Relaxed structures: Ge3N4

In Ge3N4, one N atom in 16 was replaced by C, O or S. All runs used one cell of 28 atoms, in which the atoms and the lattice relaxed.

C substituting for N in Ge3N4 (I-43d), 1 in 16, spin-polarized, relaxed in PBEsol (VASP):
{"group": "R3", "cell": {"a": 9.709, "c": 11.717}, "sites": [["C", "3a", 0, 0, 0.2223], ["Ge", "9b", 0.0407, 0.2085, 0.9596], ["Ge", "9b", 0.0411, 0.8288, 0.2089], ["Ge", "9b", 0.0422, 0.8351, 0.7086], ["Ge", "9b", 0.0429, 0.21, 0.457], ["N", "3a", 0, 0, 0.4644], ["N", "3a", 0, 0, 0.7215], ["N", "3a", 0, 0, 0.9807], ["N", "9b", 0.013, 0.5331, 0.0091], ["N", "9b", 0.0142, 0.4817, 0.7584], ["N", "9b", 0.0181, 0.4821, 0.2591], ["N", "9b", 0.0221, 0.5386, 0.5097]]}

O substituting for N in Ge3N4 (I-43d), 1 in 16, relaxed in PBEsol (VASP):
{"group": "R3", "cell": {"a": 9.704, "c": 11.816}, "sites": [["Ge", "9b", 0.0407, 0.2077, 0.9586], ["Ge", "9b", 0.0423, 0.2087, 0.458], ["Ge", "9b", 0.0425, 0.8264, 0.2087], ["Ge", "9b", 0.0429, 0.8356, 0.7085], ["N", "3a", 0, 0, 0.4697], ["N", "3a", 0, 0, 0.7225], ["N", "3a", 0, 0, 0.9774], ["N", "9b", 0.0152, 0.5344, 0.0097], ["N", "9b", 0.0163, 0.4818, 0.7583], ["N", "9b", 0.0174, 0.4822, 0.2586], ["N", "9b", 0.0187, 0.535, 0.5088], ["O", "3a", 0, 0, 0.2228]]}

S substituting for N in Ge3N4 (I-43d), 1 in 16, relaxed in PBEsol (VASP):
{"group": "R3", "cell": {"a": 9.833, "c": 11.908}, "sites": [["Ge", "9b", 0.0394, 0.2063, 0.9593], ["Ge", "9b", 0.0477, 0.843, 0.708], ["Ge", "9b", 0.0479, 0.8024, 0.2051], ["Ge", "9b", 0.048, 0.2091, 0.4561], ["N", "3a", 0, 0, 0.48], ["N", "3a", 0, 0, 0.7259], ["N", "3a", 0, 0, 0.9771], ["N", "9b", 0.0059, 0.533, 0.0103], ["N", "9b", 0.0079, 0.4762, 0.7552], ["N", "9b", 0.0176, 0.482, 0.2583], ["N", "9b", 0.0241, 0.5373, 0.5082], ["S", "3a", 0, 0, 0.2355]]}
